Tetragonal Cd3Mg3P4 from first principles

Cd3Mg3P4 was built from Cd3Zn3P4 (P-42m; itself made from Zn3P2 by substitution) by replacing Zn by Mg.

Method
VASP relaxed the cell in PBE, with PBE PAW potentials (Mg, P, Cd), a 500 eV cutoff, Gaussian smearing of 0.1 eV. That geometry also served for PBEsol (GPAW). A copy was also relaxed with the machine-learned potential PET-OMat-S.

Computing times, on virtual CPUs of a shared server
Method | k-points | One run
PBE (VASP) | 5×5×5 | not given
PBEsol (GPAW) | 5×5×5 | 2.3 min on 2 CPUs
PET-OMat-S | n/a | under 1 s on 1 CPU
One run is the wall time to compute the 10-atom cell from scratch, at fixed geometry with those k-points, plus any analysis of its bands, orbitals and charges, which differs between methods.

A machine-learned potential finds that this structure, once disturbed, distorts and gains at least 108 meV per atom. The formation energy's elemental references include orthorhombic P.

Properties
Property | Method and value
Band gap (eV) | PBE gives 0.32, PBEsol gives 0.24
Formation energy (eV/atom) | PBE gives −0.188, PET-OMat-S gives −0.181
Volume per atom (Å³) | PBE gives 23.02, PET-OMat-S gives 23.11
Harmonic-mean electron mass (m_e) | PBE gives 0.062

In PBE the gap is direct; the valence edge is mainly P p; the conduction edge is mainly P s and Cd s.

Stability
At 0 K, PET-OMat-S finds it unstable, with imaginary vibration at the zone centre (down to 69i cm⁻¹).

Structure
data_Cd3Mg3P4
_symmetry_space_group_name_H-M 'P-42m'
_symmetry_Int_Tables_number 111
_cell_length_a 6.152
_cell_length_b 6.152
_cell_length_c 6.081
_cell_angle_alpha 90
_cell_angle_beta 90
_cell_angle_gamma 90
loop_
_atom_site_label
_atom_site_fract_x
_atom_site_fract_y
_atom_site_fract_z
P1 0.2489 0.2489 0.7354
Mg1 0 0.5 0.5
Mg2 0 0 0.5
Cd1 0 0.5 0
Cd2 0.5 0.5 0